Relaxed structures: In3GaAl2Sb6

One point defect at a time was put into In3GaAl2Sb6: In vacancy (site 1 of 3); In-on-Sb antisite (next to 4 Al). The perfect cell has 36 atoms. Its lattice was held, and the atoms relaxed.

In3GaAl2Sb6 (P3m1), relaxed in r2SCAN (VASP):
{"group": "P3m1", "cell": {"a": 4.498, "c": 22.058}, "sites": [["Al", "1b", "1/3", "2/3", 0.1719], ["Al", "1c", "2/3", "1/3", 0.3314], ["Ga", "1b", "1/3", "2/3", 0.664], ["In", "1a", 0, 0, 0.0044], ["In", "1a", 0, 0, 0.4973], ["In", "1c", "2/3", "1/3", 0.8298], ["Sb", "1a", 0, 0, 0.3688], ["Sb", "1a", 0, 0, 0.8765], ["Sb", "1b", "1/3", "2/3", 0.0511], ["Sb", "1b", "1/3", "2/3", 0.5437], ["Sb", "1c", "2/3", "1/3", 0.2098], ["Sb", "1c", "2/3", "1/3", 0.7013]]}

A neutral In vacancy (site 1 of 3) in In3GaAl2Sb6 (P3m1), 36-atom cell, spin-polarized, relaxed in r2SCAN (VASP):
{"group": "P31m", "cell": {"a": 7.791, "c": 22.058}, "sites": [["Al", "3c", 0, 0.3348, 0.672], ["Al", "3c", 0, 0.6708, 0.8343], ["Ga", "3c", 0, 0.667, 0.3339], ["In", "1a", 0, 0, 0.5042], ["In", "2b", "1/3", "2/3", 0.5035], ["In", "2b", "1/3", "2/3", 0.988], ["In", "3c", 0, 0.3217, 0.1653], ["Sb", "1a", 0, 0, 0.1072], ["Sb", "1a", 0, 0, 0.6341], ["Sb", "2b", "1/3", "2/3", 0.1199], ["Sb", "2b", "1/3", "2/3", 0.6328], ["Sb", "3c", 0, 0.3325, 0.2956], ["Sb", "3c", 0, 0.3361, 0.7942], ["Sb", "3c", 0, 0.6668, 0.4556], ["Sb", "3c", 0, 0.7217, 0.9557]]}

A neutral In vacancy (site 1 of 3) in In3GaAl2Sb6 (P3m1), 36-atom cell, spin-polarized, relaxed in PBEsol (GPAW):
{"group": "P31m", "cell": {"a": 7.74, "c": 21.894}, "sites": [["Al", "3c", 0, 0.335, 0.6728], ["Al", "3c", 0, 0.6713, 0.8363], ["Ga", "3c", 0, 0.6666, 0.3329], ["In", "1a", 0, 0, 0.5043], ["In", "2b", "1/3", "2/3", 0.5036], ["In", "2b", "1/3", "2/3", 0.9873], ["In", "3c", 0, 0.3183, 0.1635], ["Sb", "1a", 0, 0, 0.1015], ["Sb", "1a", 0, 0, 0.6345], ["Sb", "2b", "1/3", "2/3", 0.1194], ["Sb", "2b", "1/3", "2/3", 0.6331], ["Sb", "3c", 0, 0.3319, 0.294], ["Sb", "3c", 0, 0.3366, 0.7958], ["Sb", "3c", 0, 0.6667, 0.4552], ["Sb", "3c", 0, 0.7297, 0.9584]]}

A neutral In-on-Sb antisite (next to 4 Al) in In3GaAl2Sb6 (P3m1), 36-atom cell, relaxed in r2SCAN (VASP):
{"group": "P31m", "cell": {"a": 7.791, "c": 22.058}, "sites": [["Al", "1a", 0, 0, 0.6691], ["Al", "2b", "1/3", "2/3", 0.6708], ["Al", "3c", 0, 0.333, 0.8243], ["Ga", "3c", 0, 0.3338, 0.3363], ["In", "1a", 0, 0, 0.1699], ["In", "1a", 0, 0, 0.7951], ["In", "2b", "1/3", "2/3", 0.1695], ["In", "3c", 0, 0.6668, 0.5039], ["In", "3c", 0, 0.6679, 0.9941], ["Sb", "1a", 0, 0, 0.2989], ["Sb", "2b", "1/3", "2/3", 0.2986], ["Sb", "2b", "1/3", "2/3", 0.792], ["Sb", "3c", 0, 0.3328, 0.4572], ["Sb", "3c", 0, 0.3337, 0.9468], ["Sb", "3c", 0, 0.6668, 0.6329], ["Sb", "3c", 0, 0.6668, 0.1229]]}

A neutral In-on-Sb antisite (next to 4 Al) in In3GaAl2Sb6 (P3m1), 36-atom cell, relaxed in PBEsol (GPAW):
{"group": "P31m", "cell": {"a": 7.74, "c": 21.894}, "sites": [["Al", "1a", 0, 0, 0.6701], ["Al", "2b", "1/3", "2/3", 0.6705], ["Al", "3c", 0, 0.3324, 0.824], ["Ga", "3c", 0, 0.334, 0.3356], ["In", "1a", 0, 0, 0.1706], ["In", "1a", 0, 0, 0.7952], ["In", "2b", "1/3", "2/3", 0.1698], ["In", "3c", 0, 0.6673, 0.5039], ["In", "3c", 0, 0.6684, 0.9943], ["Sb", "1a", 0, 0, 0.2993], ["Sb", "2b", "1/3", "2/3", 0.2987], ["Sb", "2b", "1/3", "2/3", 0.7922], ["Sb", "3c", 0, 0.3332, 0.457], ["Sb", "3c", 0, 0.334, 0.947], ["Sb", "3c", 0, 0.6672, 0.1229], ["Sb", "3c", 0, 0.6673, 0.6328]]}
